Relaxed structures: RuPtZnAl

Films of RuPtZnAl with (110) faces were cut to different thicknesses. Each has the bulk's composition, and bare surfaces. The in-plane lattice was held at the bulk's, and all atoms relaxed.

RuPtZnAl (F-43m), relaxed in PBEsol:
{"group": "F-43m", "cell": {"a": 5.994}, "sites": [["Al", "4d", 0.25, 0.25, 0.75], ["Pt", "4b", 0, 0, 0.5], ["Ru", "4a", 0, 0, 0], ["Zn", "4c", 0.25, 0.25, 0.25]]}

RuPtZnAl (F-43m), relaxed in r2SCAN+SOC:
{"group": "F-43m", "cell": {"a": 6.009}, "sites": [["Al", "4d", 0.25, 0.25, 0.75], ["Pt", "4b", 0, 0, 0.5], ["Ru", "4a", 0, 0, 0], ["Zn", "4c", 0.25, 0.25, 0.25]]}

The (110) surface of RuPtZnAl (F-43m), 4.2 Å film, relaxed in r2SCAN:
8
Lattice="6.0113 0 0 0 4.2506 0 0 0 15.1191" pbc="T T F"
Zn 4.466 0 6.278
Al 1.56 0 6.469
Pt 0.015 2.125 6.545
Ru 2.976 2.125 6.682
Ru 5.981 0 8.437
Pt 3.02 0 8.574
Al 4.566 2.125 8.65
Zn 1.461 2.125 8.841

The (110) surface of RuPtZnAl (F-43m), 4.2 Å film, relaxed in PBEsol:
8
Lattice="5.9937 0 0 0 4.2382 0 0 0 15.1191" pbc="T T F"
Zn 4.453 0 6.273
Al 1.553 0 6.442
Pt 0.011 2.119 6.561
Ru 2.972 2.119 6.697
Ru 5.969 0 8.422
Pt 3.008 0 8.558
Al 4.55 2.119 8.677
Zn 1.456 2.119 8.847

The (110) surface of RuPtZnAl (F-43m), 4.2 Å film, relaxed in r2SCAN+SOC:
8
Lattice="6.0089 0 0 0 4.249 0 0 0 15.1191" pbc="T T F"
Zn 4.472 0 6.28
Al 1.55 0 6.467
Pt 0.016 2.124 6.555
Ru 2.976 2.124 6.672
Ru 5.98 0 8.447
Pt 3.02 0 8.564
Al 4.554 2.124 8.652
Zn 1.468 2.124 8.839

The (110) surface of RuPtZnAl (F-43m), 8.5 Å film, relaxed in r2SCAN:
16
Lattice="6.0113 0 0 0 4.2506 0 0 0 19.3572" pbc="T T F"
Zn 4.491 0 6.324
Al 1.543 0 6.498
Ru 3.021 2.125 6.581
Pt 6.002 2.125 6.579
Pt 3.008 0 8.646
Ru 5.991 0 8.579
Zn 1.515 2.125 8.635
Al 4.485 2.125 8.646
Al 1.479 0 10.711
Zn 4.521 0 10.722
Pt 0.002 2.125 10.711
Ru 2.985 2.125 10.778
Ru 0.015 0 12.776
Pt 2.997 0 12.778
Al 4.549 2.125 12.86
Zn 1.485 2.125 13.033

The (110) surface of RuPtZnAl (F-43m), 8.5 Å film, relaxed in PBEsol:
16
Lattice="5.9937 0 0 0 4.2382 0 0 0 19.3572" pbc="T T F"
Zn 4.482 0 6.315
Al 1.533 0 6.48
Ru 3.018 2.119 6.601
Pt 5.982 2.119 6.595
Pt 2.999 0 8.638
Ru 5.973 0 8.58
Zn 1.507 2.119 8.644
Al 4.475 2.119 8.659
Al 1.478 0 10.698
Zn 4.503 0 10.713
Pt 0.002 2.119 10.719
Ru 2.977 2.119 10.777
Ru 0.021 0 12.756
Pt 2.985 0 12.762
Al 4.53 2.119 12.877
Zn 1.485 2.119 13.042

The (110) surface of RuPtZnAl (F-43m), 8.5 Å film, relaxed in r2SCAN+SOC:
16
Lattice="6.0089 0 0 0 4.249 0 0 0 19.3572" pbc="T T F"
Zn 4.493 0 6.321
Al 1.537 0 6.496
Ru 3.021 2.124 6.581
Pt 6 2.124 6.58
Pt 3.007 0 8.642
Ru 5.99 0 8.584
Zn 1.514 2.124 8.635
Al 4.484 2.124 8.647
Al 1.48 0 10.71
Zn 4.518 0 10.722
Pt 0.003 2.124 10.715
Ru 2.985 2.124 10.773
Ru 0.016 0 12.776
Pt 2.995 0 12.777
Al 4.541 2.124 12.862
Zn 1.489 2.124 13.036

The (110) surface of RuPtZnAl (F-43m), 12.7 Å film, relaxed in r2SCAN:
24
Lattice="6.0113 0 0 0 4.2506 0 0 0 23.5953" pbc="T T F"
Zn 4.498 0 6.328
Al 1.53 0 6.498
Ru 3.012 2.125 6.562
Pt 6.007 2.125 6.571
Pt 3.012 0 8.634
Ru 5.995 0 8.597
Zn 1.514 2.125 8.633
Al 4.494 2.125 8.623
Al 1.495 0 10.717
Zn 4.511 0 10.734
Pt 6.009 2.125 10.734
Ru 3.008 2.125 10.752
Ru 0.003 0 12.844
Pt 3.003 0 12.861
Zn 1.505 2.125 12.861
Al 4.501 2.125 12.878
Al 1.488 0 14.972
Zn 4.519 0 14.962
Pt 0.006 2.125 14.962
Ru 2.989 2.125 14.998
Ru 0.006 0 17.033
Pt 3.001 0 17.024
Al 4.535 2.125 17.097
Zn 1.492 2.125 17.267

The (110) surface of RuPtZnAl (F-43m), 12.7 Å film, relaxed in PBEsol:
24
Lattice="5.9937 0 0 0 4.2382 0 0 0 23.5953" pbc="T T F"
Zn 4.485 0 6.33
Al 1.524 0 6.49
Ru 3.006 2.119 6.588
Pt 5.987 2.119 6.594
Pt 3.003 0 8.638
Ru 5.979 0 8.601
Zn 1.507 2.119 8.648
Al 4.483 2.119 8.641
Al 1.49 0 10.716
Zn 4.499 0 10.733
Pt 5.991 2.119 10.744
Ru 2.998 2.119 10.755
Ru 0.001 0 12.84
Pt 2.994 0 12.851
Zn 1.502 2.119 12.863
Al 4.487 2.119 12.879
Zn 4.503 0 14.947
Al 1.486 0 14.954
Pt 0.006 2.119 14.957
Ru 2.983 2.119 14.995
Ru 0.009 0 17.007
Pt 2.99 0 17.001
Al 4.521 2.119 17.106
Zn 1.489 2.119 17.266

The (110) surface of RuPtZnAl (F-43m), 12.7 Å film, relaxed in r2SCAN+SOC:
24
Lattice="6.0089 0 0 0 4.249 0 0 0 23.5953" pbc="T T F"
Zn 4.499 0 6.326
Al 1.525 0 6.497
Ru 3.012 2.124 6.563
Pt 6.005 2.124 6.573
Pt 3.011 0 8.631
Ru 5.993 0 8.599
Zn 1.513 2.124 8.634
Al 4.493 2.124 8.625
Al 1.495 0 10.717
Zn 4.508 0 10.734
Pt 6.006 2.124 10.736
Ru 3.006 2.124 10.751
Ru 0.002 0 12.844
Pt 3.002 0 12.859
Zn 1.504 2.124 12.861
Al 4.5 2.124 12.878
Al 1.488 0 14.97
Zn 4.517 0 14.961
Pt 0.006 2.124 14.964
Ru 2.989 2.124 14.996
Ru 0.008 0 17.033
Pt 3 0 17.022
Al 4.53 2.124 17.098
Zn 1.495 2.124 17.269

The (110) surface of RuPtZnAl (F-43m), 17.0 Å film, relaxed in r2SCAN:
32
Lattice="6.0113 0 0 0 4.2506 0 0 0 27.8334" pbc="T T F"
Zn 4.5 0 6.318
Al 1.529 0 6.49
Ru 3.014 2.125 6.559
Pt 6.008 2.125 6.568
Pt 3.013 0 8.623
Ru 5.995 0 8.587
Zn 1.515 2.125 8.626
Al 4.493 2.125 8.618
Al 1.495 0 10.711
Zn 4.513 0 10.729
Ru 3.007 2.125 10.743
Pt 6.011 2.125 10.725
Ru 0 0 12.851
Pt 3.002 0 12.851
Zn 1.499 2.125 12.861
Al 4.509 2.125 12.86
Al 1.504 0 14.973
Zn 4.504 0 14.973
Ru 3.006 2.125 14.982
Pt 6.007 2.125 14.983
Ru 0.001 0 17.09
Pt 3.005 0 17.108
Zn 1.507 2.125 17.104
Al 4.501 2.125 17.122
Al 1.487 0 19.216
Zn 4.521 0 19.207
Pt 0.007 2.125 19.21
Ru 2.99 2.125 19.246
Ru 0.008 0 21.275
Pt 3.002 0 21.265
Al 4.535 2.125 21.343
Zn 1.494 2.125 21.515

The (110) surface of RuPtZnAl (F-43m), 17.0 Å film, relaxed in PBEsol:
32
Lattice="5.9937 0 0 0 4.2382 0 0 0 27.8334" pbc="T T F"
Zn 4.488 0 6.33
Al 1.522 0 6.491
Ru 3.008 2.119 6.589
Pt 5.988 2.119 6.595
Pt 3.004 0 8.636
Ru 5.98 0 8.6
Zn 1.508 2.119 8.645
Al 4.482 2.119 8.641
Al 1.49 0 10.719
Zn 4.5 0 10.735
Pt 5.993 2.119 10.74
Ru 2.997 2.119 10.754
Ru 0 0 12.854
Pt 2.993 0 12.851
Zn 1.495 2.119 12.866
Al 4.495 2.119 12.866
Al 1.499 0 14.968
Zn 4.492 0 14.967
Ru 2.997 2.119 14.98
Pt 5.99 2.119 14.982
Ru 0 0 17.079
Pt 2.996 0 17.094
Zn 1.503 2.119 17.098
Al 4.487 2.119 17.115
Al 1.485 0 19.193
Zn 4.505 0 19.188
Pt 0.007 2.119 19.198
Ru 2.983 2.119 19.234
Ru 0.012 0 21.244
Pt 2.991 0 21.238
Al 4.519 2.119 21.343
Zn 1.491 2.119 21.504

The (110) surface of RuPtZnAl (F-43m), 17.0 Å film, relaxed in r2SCAN+SOC:
32
Lattice="6.0089 0 0 0 4.249 0 0 0 27.8334" pbc="T T F"
Zn 4.501 0 6.318
Al 1.525 0 6.491
Ru 3.014 2.124 6.561
Pt 6.005 2.124 6.57
Pt 3.012 0 8.624
Ru 5.993 0 8.591
Zn 1.514 2.124 8.628
Al 4.492 2.124 8.62
Al 1.495 0 10.713
Zn 4.51 0 10.73
Ru 3.005 2.124 10.743
Pt 6.008 2.124 10.727
Ru 0 0 12.851
Pt 3 0 12.851
Zn 1.498 2.124 12.861
Al 4.507 2.124 12.861
Al 1.502 0 14.973
Zn 4.503 0 14.972
Ru 3.004 2.124 14.982
Pt 6.005 2.124 14.983
Ru 0.001 0 17.09
Pt 3.004 0 17.106
Zn 1.506 2.124 17.103
Al 4.499 2.124 17.12
Al 1.488 0 19.213
Zn 4.519 0 19.206
Pt 0.007 2.124 19.21
Ru 2.989 2.124 19.242
Ru 0.009 0 21.273
Pt 3.001 0 21.263
Al 4.53 2.124 21.342
Zn 1.496 2.124 21.515
